Relaxed structures: MgZnO2

In MgZnO2, every Mg atom was replaced by Cu or Sn. Each began in the structure of MgZnO2, and the atoms and the lattice relaxed within its symmetry.

MgZnO2 (C2/m), relaxed in r2SCAN+D3(BJ) (our DFT code):
{"group": "C2/m", "cell": {"a": 9.9, "b": 2.985, "c": 5.16, "beta": 100.04}, "sites": [["Mg", "4i", 0.1229, 0.5, 0.8733], ["O", "2a", 0, 0, 0], ["O", "2d", 0, 0.5, 0.5], ["O", "4i", 0.2478, 0, 0.7565], ["Zn", "4i", 0.1271, 0, 0.3754]]}

CuZnO2 (C2/m), unstable to distortion according to a learned potential, relaxed in PBEsol (GPAW):
{"group": "C2/m", "cell": {"a": 9.941, "b": 2.995, "c": 5.166, "beta": 100.08}, "sites": [["Cu", "4i", 0.1245, 0.5, 0.8755], ["O", "2a", 0, 0, 0], ["O", "2d", 0, 0.5, 0.5], ["O", "4i", 0.25, 0.5, 0.2515], ["Zn", "4i", 0.1255, 0, 0.3742]]}

CuZnO2 (C2/m), unstable to distortion according to a learned potential, relaxed in PBE (our DFT code):
{"group": "C2/m", "cell": {"a": 10.091, "b": 3.045, "c": 5.23, "beta": 100.35}, "sites": [["Cu", "4i", 0.1241, 0.5, 0.8754], ["O", "2a", 0, 0, 0], ["O", "2d", 0, 0.5, 0.5], ["O", "4i", 0.2498, 0.5, 0.2504], ["Zn", "4i", 0.1258, 0, 0.3742]]}

CuZnO2 (C2/m), unstable to distortion according to a learned potential, relaxed in r2SCAN+D3(BJ) (our DFT code):
{"group": "C2/m", "cell": {"a": 9.912, "b": 2.991, "c": 5.135, "beta": 100.39}, "sites": [["Cu", "4i", 0.1241, 0.5, 0.8753], ["O", "2a", 0, 0, 0], ["O", "2d", 0, 0.5, 0.5], ["O", "4i", 0.2496, 0.5, 0.2507], ["Zn", "4i", 0.1258, 0, 0.3741]]}

SnZnO2 (C2/m), unstable to distortion according to a learned potential, relaxed in PBEsol (GPAW):
{"group": "C2/m", "cell": {"a": 11.736, "b": 3.071, "c": 6.127, "beta": 110.39}, "sites": [["O", "2a", 0, 0, 0], ["O", "2d", 0, 0.5, 0.5], ["O", "4i", 0.1931, 0.5, 0.312], ["Sn", "4i", 0.1277, 0.5, 0.9514], ["Zn", "4i", 0.1294, 0, 0.4596]]}

SnZnO2 (C2/m), unstable to distortion according to a learned potential, relaxed in PBE (our DFT code):
{"group": "C2/m", "cell": {"a": 11.85, "b": 3.129, "c": 6.394, "beta": 110.33}, "sites": [["O", "2a", 0, 0, 0], ["O", "2d", 0, 0.5, 0.5], ["O", "4i", 0.1935, 0.5, 0.3167], ["Sn", "4i", 0.1305, 0.5, 0.971], ["Zn", "4i", 0.1276, 0, 0.4632]]}

SnZnO2 (C2/m), unstable to distortion according to a learned potential, relaxed in r2SCAN+D3(BJ) (our DFT code):
{"group": "C2/m", "cell": {"a": 11.709, "b": 3.055, "c": 6.218, "beta": 110.6}, "sites": [["O", "2a", 0, 0, 0], ["O", "2d", 0, 0.5, 0.5], ["O", "4i", 0.1925, 0.5, 0.3141], ["Sn", "4i", 0.1296, 0.5, 0.9628], ["Zn", "4i", 0.1283, 0, 0.4632]]}
